Tetragonal Ca4SbSe2Cl from first principles

Ca4SbSe2Cl was modelled from Ca4AsSe2Cl (I4/mmm) by replacing As by Sb.

Method
VASP relaxed the cell in HSE06, with PBE PAW potentials (Cl, Ca_sv, Se, Sb_GW), a 450 eV cutoff, Gaussian smearing of 0.02 eV, 25% exact exchange screened at 0.2 1/Å, and energies, forces and stresses corrected to twice the k-points along each axis by r2SCAN's change. A copy was also relaxed with r2SCAN (VASP) and the machine-learned potential MACE-MPA-0.

Computing times, on virtual CPUs of a shared AMD EPYC server
Method | k-points | One run
HSE06 (VASP) | 2×2×2 | 5.3 min on 2 CPUs
r2SCAN (VASP) | 6×6×6 | 3.8 min on 2 CPUs
SCAN+rVV10 (VASP) | 6×6×6 | 3.6 min on 4 CPUs
MACE-MPA-0 | n/a | under 1 s on 1 CPU
One run is the wall time to compute the 8-atom cell from scratch, at fixed geometry with those k-points, plus any analysis of its bands, orbitals and charges, which differs between methods. Semilocal runs correct the energies, forces and stresses of HSE06 (VASP) for a coarse k-mesh, and a single run's time leaves them out.

Spin-orbit coupling is left out of the properties listed below, though the crystal holds Sb. The HSE06 k-mesh is coarse, which can put its gap about 0.1 eV off.

Structure
Tetragonal, I4/mmm (No. 139), with a = 6.049 Å, c = 12.182 Å
Cl 2b (0, 0, 1/2)
Ca 4c (0, 1/2, 0), 4e (0, 0, 0.2480)
Sb 2a (0, 0, 0)
Se 4d (0, 1/2, 1/4)

Properties
Band gap (eV): HSE06 gives 2.05, r2SCAN gives 1.59
Formation energy (eV/atom): HSE06 gives −1.903, r2SCAN gives −2.018, MACE-MPA-0 gives −1.776
Volume per atom (Å³): HSE06 gives 27.86, r2SCAN gives 27.79, MACE-MPA-0 gives 28.23
Bulk modulus (GPa): HSE06 gives 42, r2SCAN gives 43, MACE-MPA-0 gives 39
Shear modulus (GPa): HSE06 gives 28, r2SCAN gives 29, MACE-MPA-0 gives 26
Debye temperature from elasticity (K): HSE06 gives 305, r2SCAN gives 311, MACE-MPA-0 gives 298

In HSE06 the gap is direct; the valence edge is mainly Sb p and Se p; the conduction edge is mainly Ca d.

Stability
At 0 K, MACE-MPA-0 finds no imaginary vibration in a supercell of 64 atoms.